Crystal record: Cd2Zn2Hg2S5Te (P1)

Cd2Zn2Hg2S5Te was derived from Mg2Zn4S5Te (P3; itself made from ZnS by substitution) by replacing Mg by Cd, then replacing 50% of the Zn by Hg in an ordered pattern.

How was it computed?
Structure relaxed by HSE06 in the program VASP. Relaxed separately: r2SCAN (VASP).

Computing times, on virtual CPUs of a shared Intel Xeon server
Method | k-points | One run
HSE06 (VASP) | 2×2×2 | not given
r2SCAN (VASP) | 5×5×4 | not given
GLLB-SC (GPAW) | 5×5×4 | 5.7 min on 4 CPUs
LMBJ (VASP) | 5×5×4 | not given
B3LYP (VASP) | 3×3×3 | not given
One run is the wall time to compute the 12-atom cell from scratch, at fixed geometry with those k-points, plus any analysis of its bands, orbitals and charges, which differs between methods. Semilocal runs correct the energies, forces and stresses of HSE06 (VASP) for a coarse k-mesh, and a single run's time leaves them out.

Spin-orbit coupling is left out of the properties listed below, though the crystal holds Hg and Te. The formation energy's elemental references include the S8 molecule. The HSE06 k-mesh is coarse, which can put its gap about 0.1 eV off.

What does the calculation predict?
Property | Method and value
Band gap (eV) | HSE06 gives 1.65, r2SCAN gives 1.08
Formation energy (eV/atom) | HSE06 gives −0.588, r2SCAN gives −0.599
Volume per atom (Å³) | HSE06 gives 25.10, r2SCAN gives 24.93

In HSE06 the gap is direct; the valence edge is mainly S p and Te p. PBEsol in the program VASP disagrees on the band gap, giving 0.63 eV. Local-orbital LDA in the program SIESTA disagrees on the band gap, giving 0.65 eV.

What is known of its stability?
At 0 K, the machine-learned potential PET-OMat-S finds no imaginary vibration in a supercell of 24 atoms. Its HSE06 energy of mixing from Cd2Zn4S5Te and Cd2Hg4S5Te in the P3 structure is +4 meV/atom.

Where are the atoms?
The crystal is triclinic (P1). Its primitive cell in extended XYZ format, in Å:
12
Lattice="-3.6284 -6.2075 0.0145 7.1896 0.0387 0.0101 0.0095 -0.0213 6.7692" pbc="T T T"
Cd 3.512 -6.157 0.076
Cd 3.602 -2.072 6.527
S 7.047 0.013 2.627
S -1.145 -2.06 5.796
S 0.062 -4.023 2.652
S -1.27 -6.139 5.997
S 2.348 -4.169 5.807
Zn -1 -2.065 3.451
Zn 2.266 -4.3 3.462
Hg 0 -4.07 0.09
Hg -1.296 -6.108 3.41
Te 3.672 -2.204 2.575